Relaxed structures: V5MnFe4

Films of V5MnFe4 were cut with (110) or (101) faces. Each has the bulk's composition, and bare surfaces. Indices refer to the conventional cell of the ordered crystal (P4/mmm). On the cubic axes of the simpler crystal in which Mn and Fe aren't told apart, (110) is of the type {110} and (101) is of the type {510}. The in-plane lattice was held at the bulk's, and all atoms relaxed.

The (101) surface of V5MnFe4 (P4/mmm), 11.1 Å film, spin-polarized, relaxed in PBEsol:
40
Lattice="14.4632 0 0 0 2.8378 0 0 0 23.5804" pbc="T T F"
V 8.284 0 6.663
Fe 0.997 1.419 6.809
V 11.111 0 7.105
Fe 3.905 1.419 7.207
V 13.837 0 7.549
Mn 6.845 1.419 7.632
V 2.277 0 8.073
Fe 9.497 1.419 8.23
V 5.051 0 8.624
Fe 12.218 1.419 8.767
V 7.78 0 9.338
Fe 0.528 1.419 9.299
V 10.573 0 9.888
Fe 3.333 1.419 9.852
V 13.342 0 10.385
Mn 6.111 1.419 10.403
V 1.677 0 10.903
Fe 8.903 1.419 11.007
V 4.48 0 11.48
Fe 11.673 1.419 11.557
Fe 0.006 1.419 12.023
V 7.199 0 12.1
Fe 2.776 1.419 12.574
V 10.003 0 12.678
V 12.8 0 13.195
Mn 5.568 1.419 13.178
V 1.106 0 13.693
Fe 8.346 1.419 13.729
V 3.899 0 14.242
Fe 11.151 1.419 14.281
Fe 13.924 1.419 14.814
V 6.628 0 14.956
Fe 2.182 1.419 15.35
V 9.402 0 15.507
Mn 4.834 1.419 15.949
V 12.305 0 16.032
Fe 7.775 1.419 16.373
V 0.568 0 16.475
Fe 10.682 1.419 16.771
V 3.395 0 16.918

The (101) surface of V5MnFe4 (P4/mmm), 11.1 Å film, spin-polarized, relaxed in r2SCAN (doubtful):
40
Lattice="15.0859 0 0 0 2.9528 0 0 0 23.5804" pbc="T T F"
V 9.179 0 6.353
Fe 1.072 1.476 6.427
V 11.703 0 6.786
Fe 3.988 1.476 6.995
Mn 7.058 1.476 7.336
V 14.411 0 7.471
V 2.261 0 7.983
Fe 9.922 1.476 8.14
V 5.178 0 8.544
Fe 12.736 1.476 8.707
V 8.166 0 9.179
Fe 0.508 1.476 9.2
V 11.046 0 9.802
Fe 3.46 1.476 9.789
Mn 6.38 1.476 10.331
V 13.904 0 10.363
V 1.718 0 10.881
Fe 9.279 1.476 10.944
V 4.609 0 11.484
Fe 12.187 1.476 11.538
Fe 15.081 1.476 12.042
V 7.573 0 12.096
Fe 2.903 1.476 12.637
V 10.464 0 12.7
V 13.364 0 13.217
Mn 5.802 1.476 13.25
V 1.136 0 13.778
Fe 8.722 1.476 13.791
V 4.016 0 14.401
Fe 11.674 1.476 14.38
Fe 14.531 1.476 14.874
V 7.004 0 15.036
Fe 2.26 1.476 15.441
V 9.921 0 15.598
V 12.857 0 16.11
Mn 5.124 1.476 16.244
Fe 8.194 1.476 16.586
V 0.479 0 16.794
V 3.003 0 17.227
Fe 11.11 1.476 17.153
